Relaxed structures: BAsO4

In BAsO4, every As atom was replaced by P or Bi. Each began in the structure of BAsO4, and the atoms and the lattice relaxed within its symmetry.

BAsO4 (I-4), relaxed in revPBE (GPAW):
{"group": "I-4", "cell": {"a": 4.64, "c": 6.919}, "sites": [["As", "2a", 0, 0, 0], ["B", "2c", 0, 0.5, 0.25], ["O", "8g", 0.1516, 0.7232, 0.1334]]}

BAsO4 (I-4), relaxed in AM05 (SIESTA):
{"group": "I-4", "cell": {"a": 4.485, "c": 6.815}, "sites": [["As", "2a", 0, 0, 0], ["B", "2c", 0, 0.5, 0.25], ["O", "8g", 0.1704, 0.7195, 0.133]]}

BPO4 (I-4), relaxed in revPBE (GPAW):
{"group": "I-4", "cell": {"a": 4.49, "c": 6.753}, "sites": [["B", "2c", 0, 0.5, 0.25], ["O", "8g", 0.1297, 0.7409, 0.1271], ["P", "2a", 0, 0, 0]]}

BBiO4 (I-4), relaxed in PBEsol (VASP):
{"group": "I-4", "cell": {"a": 4.952, "c": 6.734}, "sites": [["B", "2d", 0, 0.5, 0.75], ["Bi", "2a", 0, 0, 0], ["O", "8g", 0.1812, 0.6819, 0.8602]]}

BBiO4 (I-4), relaxed in revPBE (GPAW):
{"group": "I-4", "cell": {"a": 5.055, "c": 7.212}, "sites": [["B", "2c", 0, 0.5, 0.25], ["Bi", "2a", 0, 0, 0], ["O", "8g", 0.1667, 0.6889, 0.1436]]}

BBiO4 (I-4), relaxed in AM05 (SIESTA):
{"group": "I-4", "cell": {"a": 4.936, "c": 6.728}, "sites": [["B", "2d", 0, 0.5, 0.75], ["Bi", "2a", 0, 0, 0], ["O", "8g", 0.1743, 0.3089, 0.64]]}

BPO4 (I-4), held on the lattice of BAsO4, relaxed in PBEsol (VASP):
{"group": "I-4", "cell": {"a": 4.523, "c": 6.809}, "sites": [["B", "2c", 0, 0.5, 0.25], ["O", "8g", 0.1146, 0.7422, 0.1269], ["P", "2a", 0, 0, 0]]}

BPO4 (I-4), held on the lattice of BAsO4, relaxed in revPBE (GPAW):
{"group": "I-4", "cell": {"a": 4.64, "c": 6.92}, "sites": [["B", "2c", 0, 0.5, 0.25], ["O", "8g", 0.1062, 0.7423, 0.1271], ["P", "2a", 0, 0, 0]]}
